Relaxed structures: AuCr2GaO4

The amount of Rh in strained AuCr2GaO4 was varied, by putting it in place of one Cr atom in cells of 32 and 16 atoms. In each cell the atoms and the lattice normal to the strained plane relaxed.

AuCr2GaO4 (C2/m), under -1% of biaxial strain in the (001) plane (on the ordered crystal's own axes), spin-polarized, not the ground state, relaxed in PBEsol:
{"group": "C2/m", "cell": {"a": 12.502, "b": 2.898, "c": 5.061, "beta": 97.3}, "sites": [["Au", "2a", 0, 0, 0], ["Cr", "4i", 0.25, 0.5, 0.2523], ["Ga", "2d", 0, 0.5, 0.5], ["O", "4i", 0.169, 0, 0.0559], ["O", "4i", 0.1696, 0.5, 0.5585]]}

Rh substituting for Cr in AuCr2GaO4 (C2/m), under -1% of biaxial strain in the (001) plane (on the ordered crystal's own axes), 12.5% Rh, spin-polarized, not the ground state, relaxed in PBEsol:
32
Lattice="-4.3477 -6.251 -0.0292 1.4504 -5.6021 -5.0717 5.7958 -0.6488 5.0399" pbc="T T T"
Cr -1.448 -8.891 -3.81
O 0 -8.012 -2.857
Ga -0.003 -5.933 -2.557
Ga 2.891 -5.925 -2.561
O -1.456 -10.096 -2.274
O 1.449 -10.097 -2.275
O 0.001 -3.872 -2.193
Cr -0.004 -9.216 -1.324
Cr 2.901 -9.214 -1.326
Cr 1.453 -2.959 -1.278
O 1.449 -8.3 -0.378
O -1.441 -8.331 -0.319
O 4.341 -8.331 -0.323
O -0.001 -2.077 -0.292
Au -1.447 -6.25 -0.02
Au 4.344 -6.265 -0.039
Au 1.449 -6.238 -0.036
O 2.942 -10.452 0.202
O 4.303 -4.205 0.232
O -1.448 -4.169 0.272
O 1.448 -4.167 0.271
Rh 1.448 -9.543 1.215
Cr -0.001 -3.289 1.259
Cr 2.898 -3.287 1.26
O 2.94 -8.628 2.218
O 1.449 -2.409 2.212
O 4.305 -2.377 2.25
Ga 0.017 -6.566 2.477
Ga 2.898 -6.569 2.501
O 2.905 -4.493 2.797
Cr 4.345 -3.61 3.763
Au 5.796 -0.66 5.029

Rh substituting for Cr in AuCr2GaO4 (C2/m), under -1% of biaxial strain in the (001) plane (on the ordered crystal's own axes), 25% Rh, spin-polarized, not the ground state, relaxed in PBEsol:
16
Lattice="-5.7969 0 0.0002 -2.8983 0.6391 -5.0667 1.4492 -6.2509 -0.042" pbc="T T T"
O -7.204 -3.554 -4.831
O -4.392 -3.56 -4.831
Cr -5.796 -2.645 -3.801
Rh -2.9 -2.65 -3.818
O -4.389 -1.736 -2.812
O -1.408 -1.738 -2.812
Ga -0.01 -5.922 -2.57
Ga -4.333 0.322 -2.56
O -5.796 -3.848 -2.256
O -2.9 -3.878 -2.214
Cr -4.347 -2.963 -1.296
Cr -1.45 -2.966 -1.297
O -2.897 -2.082 -0.298
O -0.001 -2.052 -0.347
Au -5.796 0.002 -0.016
Au -2.9 -0.013 0
